LaB7C (P-6m2)

This crystal was modelled from LaC8 (P6/mmm) by replacing 87.5% of the C by B in an ordered pattern.

We optimised the atoms and lattice with plane-wave r2SCAN in VASP, keeping the symmetry. We then ran the hybrid HSE12 (VASP) on the result. For comparison we relaxed it with PBEsol (VASP) and the machine-learned potential MACE-MPA-0.

Computing times, on virtual CPUs of a shared Intel Xeon server
Method | k-points | One run
r2SCAN (VASP) | 8×8×7 | not given
r2SCAN (GPAW) | 8×8×7 | 3.1 min on 2 CPUs
PBEsol (VASP) | 8×8×7 | not given
HSE12 (VASP) | 8×8×8 | not given
MACE-MPA-0 | n/a | under 1 s on 1 CPU
One run is the wall time to compute the 9-atom cell from scratch, at fixed geometry with those k-points, plus any analysis of its bands, orbitals and charges, which differs between methods. HSE12 (VASP) takes its exact exchange from every second k-point along each axis.

A machine-learned potential finds that this structure, once disturbed, distorts and gains at least 335 meV per atom. The formation energy's elemental references include diamond-cubic C. HSE12 tends to make a metal's bands too wide and its moments too large, so a GGA is often nearer to measurement. HSE12 is a refit of the screened hybrid HSE06, with more exact exchange. The density of states is a broadened average over interpolated bands, and can be 20% or more from the value at the Fermi level itself.

The crystal is hexagonal (P-6m2). Its primitive cell in extended XYZ format, in Å:
9
Lattice="5.7153 0 0 -2.8577 4.9496 0 0 0 4.6752" pbc="T T T"
B 0 3.3 2.338
B 0 1.604 2.338
B 2.858 3.176 2.338
B 4.179 0.887 2.338
B -1.469 4.148 2.338
B 1.469 4.148 2.338
B 1.536 0.887 2.338
C 2.858 1.65 2.338
La 0 0 0

Property | Method and value
Formation energy (eV/atom) | r2SCAN gives 0.344, PBEsol gives 0.448, MACE-MPA-0 gives 0.289
Volume per atom (Å³) | r2SCAN gives 14.69, PBEsol gives 14.37, MACE-MPA-0 gives 13.72
Density of states within 0.4 eV of E_F (states/eV per atom) | r2SCAN gives 0.36, HSE12 gives 0.27, PBEsol gives 0.38

It has no band gap in r2SCAN, and the states at the Fermi level are mainly B p. It has none in HSE12 either.

At 0 K, PBEsol finds it unstable against strain. In r2SCAN it is unstable against its elements.